Relaxed structures: MgAu5Bi

In MgAu5Bi, one Au atom in 20 (12-fold site) was replaced by Li or Ag. All runs used one cell of 28 atoms, in which the atoms and the lattice relaxed.

MgAu5Bi (P4/mmm), relaxed in r2SCAN:
{"group": "P4/mmm", "cell": {"a": 4.059, "c": 8.622}, "sites": [["Au", "1c", 0.5, 0.5, 0], ["Au", "4i", 0, 0.5, 0.2386], ["Bi", "1d", 0.5, 0.5, 0.5], ["Mg", "1a", 0, 0, 0]]}

MgAu5Bi (P4/mmm), relaxed in PBEsol:
{"group": "P4/mmm", "cell": {"a": 4.008, "c": 8.627}, "sites": [["Au", "1c", 0.5, 0.5, 0], ["Au", "4i", 0, 0.5, 0.2389], ["Bi", "1d", 0.5, 0.5, 0.5], ["Mg", "1a", 0, 0, 0]]}

MgAu5Bi (P4/mmm), relaxed in HISS:
{"group": "P4/mmm", "cell": {"a": 4.058, "c": 8.612}, "sites": [["Au", "1c", 0.5, 0.5, 0], ["Au", "4i", 0, 0.5, 0.2401], ["Bi", "1d", 0.5, 0.5, 0.5], ["Mg", "1a", 0, 0, 0]]}

MgAu5Bi (P4/mmm), relaxed in HSE06:
{"group": "P4/mmm", "cell": {"a": 4.06, "c": 8.642}, "sites": [["Au", "1c", 0.5, 0.5, 0], ["Au", "4i", 0, 0.5, 0.2394], ["Bi", "1d", 0.5, 0.5, 0.5], ["Mg", "1a", 0, 0, 0]]}

Li substituting for Au (12-fold site) in MgAu5Bi (P4/mmm), 1 in 20, relaxed in r2SCAN:
{"group": "I4/mmm", "cell": {"a": 8.13, "c": 17.105}, "sites": [["Au", "2a", 0, 0, 0], ["Au", "4c", 0, 0.5, 0], ["Au", "16n", 0, 0.2469, 0.3873], ["Au", "16n", 0, 0.25, 0.123], ["Bi", "4d", 0, 0.5, 0.25], ["Bi", "4e", 0, 0, 0.256], ["Li", "2b", 0, 0, 0.5], ["Mg", "8h", 0.2437, 0.2437, 0]]}

Li substituting for Au (12-fold site) in MgAu5Bi (P4/mmm), 1 in 20, relaxed in PBEsol:
{"group": "I4/mmm", "cell": {"a": 8.017, "c": 17.153}, "sites": [["Au", "2a", 0, 0, 0], ["Au", "4c", 0, 0.5, 0], ["Au", "16n", 0, 0.247, 0.3856], ["Au", "16n", 0, 0.2504, 0.1221], ["Bi", "4d", 0, 0.5, 0.25], ["Bi", "4e", 0, 0, 0.2536], ["Li", "2b", 0, 0, 0.5], ["Mg", "8h", 0.2452, 0.2452, 0]]}

Li substituting for Au (12-fold site) in MgAu5Bi (P4/mmm), 1 in 20, relaxed in HISS:
{"group": "I4/mmm", "cell": {"a": 8.132, "c": 17.078}, "sites": [["Au", "2a", 0, 0, 0], ["Au", "4c", 0, 0.5, 0], ["Au", "16n", 0, 0.2484, 0.3858], ["Au", "16n", 0, 0.2493, 0.1235], ["Bi", "4d", 0, 0.5, 0.25], ["Bi", "4e", 0, 0, 0.2583], ["Li", "2b", 0, 0, 0.5], ["Mg", "8h", 0.2441, 0.2441, 0]]}

Li substituting for Au (12-fold site) in MgAu5Bi (P4/mmm), 1 in 20, relaxed in HSE06:
{"group": "I4/mmm", "cell": {"a": 8.135, "c": 17.135}, "sites": [["Au", "2b", 0, 0, 0.5], ["Au", "4c", 0, 0.5, 0], ["Au", "16n", 0, 0.2477, 0.1138], ["Au", "16n", 0, 0.2496, 0.3769], ["Bi", "4d", 0, 0.5, 0.25], ["Bi", "4e", 0, 0, 0.2431], ["Li", "2a", 0, 0, 0], ["Mg", "8h", 0.2442, 0.2442, 0.5]]}

Ag substituting for Au (12-fold site) in MgAu5Bi (P4/mmm), 1 in 20, relaxed in r2SCAN:
{"group": "I4/mmm", "cell": {"a": 8.126, "c": 17.214}, "sites": [["Ag", "2a", 0, 0, 0], ["Au", "2b", 0, 0, 0.5], ["Au", "4c", 0, 0.5, 0], ["Au", "16n", 0, 0.2497, 0.3794], ["Au", "16n", 0, 0.2498, 0.1174], ["Bi", "4d", 0, 0.5, 0.25], ["Bi", "4e", 0, 0, 0.2478], ["Mg", "8h", 0.2468, 0.2468, 0.5]]}

Ag substituting for Au (12-fold site) in MgAu5Bi (P4/mmm), 1 in 20, relaxed in PBEsol:
{"group": "I4/mmm", "cell": {"a": 8.021, "c": 17.231}, "sites": [["Ag", "2b", 0, 0, 0.5], ["Au", "2a", 0, 0, 0], ["Au", "4c", 0, 0.5, 0], ["Au", "16n", 0, 0.2496, 0.3819], ["Au", "16n", 0, 0.25, 0.1203], ["Bi", "4d", 0, 0.5, 0.25], ["Bi", "4e", 0, 0, 0.2511], ["Mg", "8h", 0.2478, 0.2478, 0]]}

Ag substituting for Au (12-fold site) in MgAu5Bi (P4/mmm), 1 in 20, relaxed in HISS:
{"group": "I4/mmm", "cell": {"a": 8.122, "c": 17.209}, "sites": [["Ag", "2b", 0, 0, 0.5], ["Au", "2a", 0, 0, 0], ["Au", "4c", 0, 0.5, 0], ["Au", "16n", 0, 0.2494, 0.1211], ["Au", "16n", 0, 0.2504, 0.3813], ["Bi", "4d", 0, 0.5, 0.25], ["Bi", "4e", 0, 0, 0.2532], ["Mg", "8h", 0.2471, 0.2471, 0]]}

Ag substituting for Au (12-fold site) in MgAu5Bi (P4/mmm), 1 in 20, relaxed in HSE06:
{"group": "I4/mmm", "cell": {"a": 8.126, "c": 17.266}, "sites": [["Ag", "2a", 0, 0, 0], ["Au", "2b", 0, 0, 0.5], ["Au", "4c", 0, 0.5, 0], ["Au", "16n", 0, 0.2496, 0.3793], ["Au", "16n", 0, 0.2501, 0.1184], ["Bi", "4d", 0, 0.5, 0.25], ["Bi", "4e", 0, 0, 0.2476], ["Mg", "8h", 0.2472, 0.2472, 0.5]]}
